Relaxed structures: HfTiO4

In HfTiO4 at 20 GPa, every Ti atom was replaced by Zr or Sn. Each began in the structure of HfTiO4, and the atoms and the lattice relaxed at 20 GPa within its symmetry.

HfTiO4 (Pmn21), at 20 GPa, relaxed in r2SCAN (VASP):
{"group": "Pmn2_1", "cell": {"a": 3.046, "b": 9.273, "c": 4.472}, "sites": [["Hf", "2a", 0, 0.8672, 0.5018], ["O", "2a", 0, 0.0419, 0.7735], ["O", "2a", 0, 0.2215, 0.2354], ["O", "2a", 0, 0.5361, 0.7796], ["O", "2a", 0, 0.7004, 0.2091], ["Ti", "2a", 0, 0.3827, 0.5006]]}

HfTiO4 (Pmn21), at 20 GPa, relaxed in SCAN (VASP):
{"group": "Pmn2_1", "cell": {"a": 3.037, "b": 9.267, "c": 4.46}, "sites": [["Hf", "2a", 0, 0.8676, 0.5011], ["O", "2a", 0, 0.0419, 0.7731], ["O", "2a", 0, 0.2202, 0.2361], ["O", "2a", 0, 0.5364, 0.7794], ["O", "2a", 0, 0.7007, 0.2108], ["Ti", "2a", 0, 0.3819, 0.4995]]}

HfZrO4 (Pmn21), at 20 GPa, relaxed in r2SCAN (VASP):
{"group": "Pmn2_1", "cell": {"a": 3.178, "b": 9.45, "c": 4.611}, "sites": [["Hf", "2a", 0, 0.8765, 0.4997], ["O", "2a", 0, 0.0434, 0.7729], ["O", "2a", 0, 0.2038, 0.2254], ["O", "2a", 0, 0.5452, 0.7704], ["O", "2a", 0, 0.7077, 0.2313], ["Zr", "2a", 0, 0.3735, 0.5003]]}

HfZrO4 (Pmn21), at 20 GPa, relaxed in PBE (VASP):
{"group": "Pmn2_1", "cell": {"a": 3.188, "b": 9.517, "c": 4.63}, "sites": [["Hf", "2a", 0, 0.8761, 0.4998], ["O", "2a", 0, 0.0429, 0.7735], ["O", "2a", 0, 0.2048, 0.2253], ["O", "2a", 0, 0.5445, 0.7713], ["O", "2a", 0, 0.7078, 0.2298], ["Zr", "2a", 0, 0.3739, 0.5002]]}

HfZrO4 (Pmn21), at 20 GPa, relaxed in SCAN (VASP):
{"group": "Pmn2_1", "cell": {"a": 3.172, "b": 9.437, "c": 4.597}, "sites": [["Hf", "2a", 0, 0.8769, 0.4996], ["O", "2a", 0, 0.0434, 0.7728], ["O", "2a", 0, 0.2033, 0.2249], ["O", "2a", 0, 0.5452, 0.7704], ["O", "2a", 0, 0.7082, 0.2319], ["Zr", "2a", 0, 0.3732, 0.5004]]}

HfSnO4 (Pmn21), at 20 GPa, relaxed in r2SCAN (VASP):
{"group": "Pmn2_1", "cell": {"a": 3.148, "b": 9.401, "c": 4.574}, "sites": [["Hf", "2a", 0, 0.8741, 0.5007], ["O", "2a", 0, 0.0418, 0.7791], ["O", "2a", 0, 0.211, 0.2246], ["O", "2a", 0, 0.5399, 0.7767], ["O", "2a", 0, 0.7086, 0.2199], ["Sn", "2a", 0, 0.3763, 0.499]]}

HfSnO4 (Pmn21), at 20 GPa, relaxed in SCAN (VASP):
{"group": "Pmn2_1", "cell": {"a": 3.139, "b": 9.381, "c": 4.56}, "sites": [["Hf", "2a", 0, 0.8741, 0.5006], ["O", "2a", 0, 0.0419, 0.779], ["O", "2a", 0, 0.2107, 0.2248], ["O", "2a", 0, 0.54, 0.7762], ["O", "2a", 0, 0.7086, 0.2206], ["Sn", "2a", 0, 0.3763, 0.4989]]}
